Computed properties of MnRu2Sb (P4/mmm)

The starting structure is a calculated one from the Open Quantum Materials Database.

The geometry is from PBEsol (VASP, 500 eV cutoff) under symmetry constraints. Single-point runs followed with r2SCAN (VASP). Values from the machine-learned potential PET-OMat-S follow a separate relaxation.

Computing times, on virtual CPUs of a shared AMD EPYC server
Method | k-points | One run
PBEsol (VASP) | 9×9×12 | not given
r2SCAN (VASP) | 9×9×12 | not given
v2-sregTM (VASP) | 9×9×12 | not given
PET-OMat-S | n/a | under 1 s on 1 CPU
PBEsol+DMFT (w2dynamics) | 12×8×8 | 10 min on 8 CPUs
One run is the wall time to compute the 4-atom cell from scratch, at fixed geometry with those k-points, plus any analysis of its bands, orbitals and charges, which differs between methods. DMFT's k-points and times are for primitive cells, which can have fewer atoms, and one run covers its bands and all the iterations of its loop.

The formation energy's elemental references include antiferromagnetic fcc Mn. The density of states is a broadened average over interpolated bands, and can be 20% or more from the value at the Fermi level itself. Bulk MnRu2Sb was computed with parallel spins. At its relaxed geometry under PBEsol, the lower of two antiparallel starts ends about 30 meV per magnetic atom higher, and no other order was tried.

Property | PBEsol | PET-OMat-S | r2SCAN
Formation energy (eV/atom) | 0.003 | −0.032 | n/a
Spin moment per atom (μB) | 0.98 | n/a | 0.99
Volume per atom (Å³) | 14.71 | 15.27 | n/a
Bulk modulus (GPa) | n/a | 192 | n/a
Density of states within 0.4 eV of E_F (states/eV per atom) | 0.59 | n/a | 0.50

It has no band gap in PBEsol, and the states at the Fermi level are mainly Ru d. The hybrid HSE06 in the program VASP has no result, as it failed a test of convergence. Dynamical mean-field theory (PBEsol+DMFT in w2dynamics; U = 6 eV and J = 0.76 eV on Mn d; U = 4.7 eV and J = 0.62 eV on Ru d; a static U of 2 eV on Sb p) describes the paramagnet at 600 K. Such results depend on U and J, and some true Mott insulators stay metals. The paramagnet is a bad metal, in which d electrons of Mn scatter too strongly to form quasiparticles, so it has no mass enhancement. It has unscreened d moments of up to 3.6 μB.

A sample of this composition has been made, with a cell that fits Fm-3m (quoted by Khmelevskyi et al., 2015).

At 0 K, PET-OMat-S finds no imaginary vibration in a supercell of 64 atoms.

data_MnRu2Sb
_symmetry_space_group_name_H-M 'P4/mmm'
_symmetry_Int_Tables_number 123
_cell_length_a 4.297
_cell_length_b 4.297
_cell_length_c 3.187
_cell_angle_alpha 90
_cell_angle_beta 90
_cell_angle_gamma 90
loop_
_atom_site_label
_atom_site_fract_x
_atom_site_fract_y
_atom_site_fract_z
Mn1 0 0 0
Ru1 0 0.5 0.5
Sb1 0.5 0.5 0